Relaxed structures: Ti3TaCoAl5

Films of Ti3TaCoAl5 with (110) faces were cut to different thicknesses. Each has the bulk's composition, and bare surfaces. The in-plane lattice was held at the bulk's, and all atoms relaxed.

The (110) surface of Ti3TaCoAl5 (P4mm), 4.0 Å film, spin-polarized, relaxed in r2SCAN:
20
Lattice="19.2212 0 0 0 3.9733 0 0 0 14.9793" pbc="T T F"
Co 9.59 0 6.401
Al 0.039 1.987 6.504
Al 4.132 1.987 6.504
Al 8.202 1.987 6.516
Al 10.96 1.987 6.499
Ta 2.081 0 6.554
Ti 6.151 0 6.555
Ti 13.011 0 6.579
Ti 17.226 0 6.565
Al 15.102 1.987 6.577
Al 15.102 0 8.402
Ta 2.081 1.987 8.426
Ti 6.151 1.987 8.425
Ti 13.011 1.987 8.401
Ti 17.226 1.987 8.414
Al 0.039 0 8.475
Al 4.132 0 8.475
Al 8.202 0 8.464
Al 10.96 0 8.48
Co 9.59 1.987 8.578

The (110) surface of Ti3TaCoAl5 (P4mm), 4.0 Å film, spin-polarized, relaxed in PBEsol (doubtful):
20
Lattice="19.1102 0 0 0 3.9586 0 0 0 14.9793" pbc="T T F"
Co 9.537 0 6.484
Al 0.021 1.979 6.484
Al 4.118 1.979 6.511
Al 8.164 1.979 6.49
Al 10.903 1.979 6.481
Ta 2.05 0 6.563
Ti 6.148 0 6.572
Ti 12.916 0 6.591
Ti 17.127 0 6.567
Al 15.012 1.979 6.574
Al 15.012 0 8.405
Ta 2.05 1.979 8.416
Ti 6.148 1.979 8.407
Ti 12.916 1.979 8.389
Ti 17.127 1.979 8.413
Al 0.021 0 8.496
Al 4.118 0 8.468
Al 8.164 0 8.489
Al 10.903 0 8.498
Co 9.537 1.979 8.495

The (110) surface of Ti3TaCoAl5 (P4mm), 5.9 Å film, relaxed in r2SCAN:
30
Lattice="19.2212 0 0 0 3.9733 0 0 0 16.9586" pbc="T T F"
Al 0.021 1.987 6.432
Al 10.991 1.987 6.448
Ta 2.067 0 6.539
Co 9.595 0 6.534
Ti 17.179 0 6.544
Al 4.11 1.987 6.501
Al 8.206 1.987 6.453
Ti 6.157 0 6.55
Ti 13.051 0 6.576
Al 15.114 1.987 6.581
Al 0.001 0 8.479
Al 4.123 0 8.479
Al 8.21 0 8.479
Al 10.982 0 8.479
Al 15.119 0 8.479
Ta 2.014 1.987 8.479
Ti 6.229 1.987 8.479
Co 9.602 1.987 8.479
Ti 12.938 1.987 8.479
Ti 17.283 1.987 8.479
Ta 2.067 0 10.419
Ti 6.157 0 10.409
Co 9.595 0 10.425
Ti 13.051 0 10.383
Ti 17.179 0 10.414
Al 15.114 1.987 10.378
Al 0.021 1.987 10.526
Al 4.11 1.987 10.458
Al 8.206 1.987 10.505
Al 10.991 1.987 10.511

The (110) surface of Ti3TaCoAl5 (P4mm), 5.9 Å film, relaxed in PBEsol:
30
Lattice="19.1102 0 0 0 3.9586 0 0 0 16.9586" pbc="T T F"
Al 8.157 1.979 6.437
Al 10.936 1.979 6.435
Co 9.543 0 6.537
Al 0.011 1.979 6.455
Al 4.102 1.979 6.504
Ta 2.059 0 6.574
Ti 6.133 0 6.568
Ti 12.967 0 6.59
Ti 17.07 0 6.573
Al 15.015 1.979 6.576
Al 4.123 0 8.479
Al 8.165 0 8.479
Al 10.925 0 8.479
Al 15.016 0 8.479
Al 19.098 0 8.479
Ta 2.024 1.979 8.479
Ti 6.205 1.979 8.479
Co 9.547 1.979 8.479
Ti 12.872 1.979 8.479
Ti 17.135 1.979 8.479
Ta 2.059 0 10.385
Ti 6.133 0 10.39
Co 9.543 0 10.421
Ti 12.967 0 10.369
Ti 17.07 0 10.386
Al 15.015 1.979 10.382
Al 0.011 1.979 10.503
Al 4.102 1.979 10.455
Al 8.157 1.979 10.522
Al 10.936 1.979 10.523

The (110) surface of Ti3TaCoAl5 (P4mm), 7.9 Å film, spin-polarized, relaxed in r2SCAN:
40
Lattice="19.2212 0 0 0 3.9733 0 0 0 18.9379" pbc="T T F"
Co 9.609 0 6.437
Al 8.203 1.987 6.436
Al 11.009 1.987 6.415
Ti 6.162 0 6.508
Ti 13.043 0 6.508
Ti 17.166 0 6.55
Al 0.012 1.987 6.479
Al 4.124 1.987 6.488
Al 15.096 1.987 6.508
Ta 2.067 0 6.559
Al 8.228 0 8.437
Al 10.982 0 8.434
Ti 12.991 1.987 8.43
Al 4.172 0 8.455
Al 15.067 0 8.455
Al 19.213 0 8.454
Ta 2.072 1.987 8.465
Ti 6.233 1.987 8.456
Co 9.617 1.987 8.488
Ti 17.146 1.987 8.467
Ta 2.072 0 10.473
Ti 6.233 0 10.482
Co 9.617 0 10.45
Ti 12.991 0 10.508
Ti 17.146 0 10.471
Al 4.172 1.987 10.483
Al 8.228 1.987 10.501
Al 10.982 1.987 10.504
Al 15.067 1.987 10.483
Al 19.213 1.987 10.484
Al 15.096 0 12.43
Ta 2.067 1.987 12.379
Ti 6.162 1.987 12.43
Ti 13.043 1.987 12.43
Ti 17.166 1.987 12.388
Al 0.012 0 12.459
Al 4.124 0 12.45
Al 8.203 0 12.502
Al 11.009 0 12.523
Co 9.609 1.987 12.501

The (110) surface of Ti3TaCoAl5 (P4mm), 7.9 Å film, spin-polarized, relaxed in PBEsol:
40
Lattice="19.1102 0 0 0 3.9586 0 0 0 18.9379" pbc="T T F"
Al 8.161 1.979 6.43
Al 10.95 1.979 6.433
Co 9.555 0 6.515
Al 4.115 1.979 6.5
Al 19.098 1.979 6.483
Ta 2.052 0 6.581
Ti 6.13 0 6.562
Ti 12.976 0 6.584
Ti 17.058 0 6.584
Al 15.01 1.979 6.554
Al 8.16 0 8.442
Al 10.947 0 8.443
Al 19.08 0 8.442
Al 4.143 0 8.46
Al 14.997 0 8.469
Ta 2.039 1.979 8.465
Ti 6.19 1.979 8.467
Co 9.553 1.979 8.504
Ti 12.928 1.979 8.477
Ti 17.071 1.979 8.493
Co 9.553 0 10.434
Ti 17.071 0 10.445
Ta 2.039 0 10.473
Ti 6.19 0 10.47
Ti 12.928 0 10.461
Al 4.143 1.979 10.478
Al 8.16 1.979 10.496
Al 10.947 1.979 10.495
Al 14.997 1.979 10.469
Al 19.08 1.979 10.496
Al 4.115 0 12.438
Al 15.01 0 12.384
Ta 2.052 1.979 12.357
Ti 6.13 1.979 12.376
Co 9.555 1.979 12.423
Ti 12.976 1.979 12.354
Ti 17.058 1.979 12.354
Al 8.161 0 12.508
Al 10.95 0 12.505
Al 19.098 0 12.455
